Relaxed structures: RbBr

Films of RbBr with (110) faces were cut to different thicknesses. Each has the bulk's composition, and bare surfaces. The in-plane lattice was held at the bulk's, and all atoms relaxed.

RbBr (Pm-3m), relaxed in LDA (VASP):
{"group": "Pm-3m", "cell": {"a": 3.972}, "sites": [["Br", "1b", 0.5, 0.5, 0.5], ["Rb", "1a", 0, 0, 0]]}

The (110) surface of RbBr (Pm-3m), 5.6 Å film, relaxed in LDA (VASP):
4
Lattice="3.9721 0 0 0 5.6175 0 0 0 15.8033" pbc="T T F"
Br 1.986 0 6.494
Rb 0 2.809 6.576
Rb 0 0 9.228
Br 1.986 2.809 9.309

The (110) surface of RbBr (Pm-3m), 11.2 Å film, relaxed in LDA (VASP):
8
Lattice="3.9721 0 0 0 5.6175 0 0 0 21.4099" pbc="T T F"
Br 1.986 0 6.49
Rb 0 2.809 6.552
Rb 0 0 9.281
Br 1.986 2.809 9.303
Br 1.986 0 12.107
Rb 0 2.809 12.129
Rb 0 0 14.858
Br 1.986 2.809 14.92

The (110) surface of RbBr (Pm-3m), 16.8 Å film, relaxed in LDA (VASP):
12
Lattice="3.9721 0 0 0 5.6175 0 0 0 27.0166" pbc="T T F"
Br 1.986 0 6.481
Rb 0 2.809 6.541
Rb 0 0 9.275
Br 1.986 2.809 9.292
Br 1.986 0 12.101
Rb 0 2.809 12.108
Rb 0 0 14.909
Br 1.986 2.809 14.915
Br 1.986 0 17.724
Rb 0 2.809 17.742
Rb 0 0 20.476
Br 1.986 2.809 20.535

The (110) surface of RbBr (Pm-3m), 22.4 Å film, relaxed in LDA (VASP):
16
Lattice="3.9721 0 0 0 5.6175 0 0 0 32.6232" pbc="T T F"
Br 1.986 0 6.472
Rb 0 2.809 6.532
Rb 0 0 9.265
Br 1.986 2.809 9.283
Br 1.986 0 12.092
Rb 0 2.809 12.097
Rb 0 0 14.906
Br 1.986 2.809 14.908
Br 1.986 0 17.716
Rb 0 2.809 17.717
Rb 0 0 20.526
Br 1.986 2.809 20.531
Br 1.986 0 23.341
Rb 0 2.809 23.358
Rb 0 0 26.091
Br 1.986 2.809 26.151
